Orthorhombic Sr2IrO2S2 from first principles

This crystal was modelled from Sr2RhO2S2 (Imm2; itself made from Sr2RhO4 by substitution) by replacing Rh by Ir.

How was it computed?
We optimised the atoms and lattice with plane-wave PBE in VASP, keeping the symmetry. For comparison we relaxed it with the machine-learned potential SevenNet-l3i5.

Computing times, on virtual CPUs of a shared server
Method | k-points | One run
PBE (VASP) | 10×10×10 | 4.1 min on 16 CPUs
SevenNet-l3i5 | n/a | under 1 s on 1 CPU
One run is the wall time to compute the 7-atom cell from scratch, at fixed geometry with those k-points, plus any analysis of its bands, orbitals and charges, which differs between methods.

A machine-learned potential finds that this structure, once disturbed, distorts and gains at least 9 meV per atom. The density of states is a broadened average over interpolated bands, and can be 20% or more from the value at the Fermi level itself. The formation energy's elemental references include the S8 molecule. The spins were started parallel, and another order may lie lower.

Where are the atoms?
The crystal is orthorhombic (Imm2). Its primitive cell in POSCAR format:
Sr2IrO2S2
1.0
0 3.9894 0
0 0 4.603
7.1554 1.9947 -2.3015
O S Sr Ir
2 2 2 1
Direct
0.8376 0.1624 0.3248
0.4655 0.0345 0.069
0.159 0.841 0.6819
0.0201 0.4799 0.9598
0.6717 0.3283 0.6567
0.3662 0.6338 0.2675
0.9799 0.0201 0.0402

What is known of its stability?
At 0 K, SevenNet-l3i5 finds it unstable, with imaginary vibration at the zone centre (down to 115i cm⁻¹).

What does the calculation predict?
Method | Formation energy (eV/atom) | Spin moment per atom (μB) | Volume per atom (Å³) | Density of states at E_F (states/eV per atom)
PBE | −1.440 | 0.04 | 18.77 | 0.50
SevenNet-l3i5 | −1.393 | n/a | 18.67 | n/a

It has no band gap in PBE, and the states at the Fermi level are mainly Ir d and O p.